Relaxed structures: GeSiCSn

In GeSiCSn, every Ge atom was replaced by Zr, Nb or Pb. Each began in the structure of GeSiCSn, and the atoms and the lattice relaxed within its symmetry.

NbSiCSn (Pmm2), unstable to distortion according to a learned potential, relaxed in PBEsol (GPAW):
{"group": "Pmm2", "cell": {"a": 2.963, "b": 3.08, "c": 7.29}, "sites": [["C", "1a", 0, 0, 0.0267], ["Nb", "1d", 0.5, 0.5, 0.4786], ["Si", "1c", 0.5, 0, 0.1763], ["Sn", "1b", 0, 0.5, 0.8184]]}
